Al3Ga3P2As2Sb2 (Pc)

This crystal was built from In3PAsSb (P3m1; itself made from InP by substitution) by replacing In by Ga, then making a 2 + 2 superlattice of Ga and Al (11-20) planes (on the ordered crystal's own axes).

VASP relaxed the cell in PBEsol, with PBE PAW potentials (Al, P, Ga_d, As, Sb), a 450 eV cutoff, Gaussian smearing of 0.1 eV. That geometry also served for the hybrid HSE06 (VASP) and r2SCAN+D3(BJ) (VASP). A copy was also relaxed with the machine-learned potential PET-OMAD-S.

Computing times, on virtual CPUs of a shared server
Method | k-points | One run
PBEsol (VASP) | 3×3×2 | 6.1 min on 2 CPUs
r2SCAN+D3(BJ) (VASP) | 3×3×2 | 4.5 min on 8 CPUs
HSE06 (VASP) | 2×2×1 | 6.9 min on 8 CPUs
PET-OMAD-S | n/a | under 1 s on 1 CPU
One run is the wall time to compute the 24-atom cell from scratch, at fixed geometry with those k-points, plus any analysis of its bands, orbitals and charges, which differs between methods.

The formation energy's elemental references include orthorhombic P.

Property | Method and value
Band gap (eV) | PBEsol gives 0.09, HSE06 gives 0.86, r2SCAN+D3(BJ) gives 0.46
Formation energy (eV/atom) | PBEsol gives −0.263, PET-OMAD-S gives −0.275
Volume per atom (Å³) | PBEsol gives 23.88, PET-OMAD-S gives 23.78
Bulk modulus (GPa) | PET-OMAD-S gives 62

The PBEsol gap is so narrow that the bands may be crossed or inverted.

At 0 K, PET-OMAD-S finds no imaginary vibration at the zone centre.

Monoclinic, Pc (No. 7), with a = 9.994 Å, b = 8.145 Å, c = 7.040 Å, β = 90.1°
P 2a (0.756, 0.374, 0.500), 2a (0.757, 0.124, 0.000)
As 2a (0.071, 0.374, 0.166), 2a (0.075, 0.125, 0.667)
Al 2a (0.993, 0.374, 0.500), 2a (0.689, 0.625, 0.334), 2a (0.316, 0.377, 0.166)
Ga 2a (0.994, 0.123, 0.000), 2a (0.685, 0.124, 0.333), 2a (0.320, 0.124, 0.668)
Sb 2a (0.423, 0.626, 0.333), 2a (0.421, 0.126, 0.334)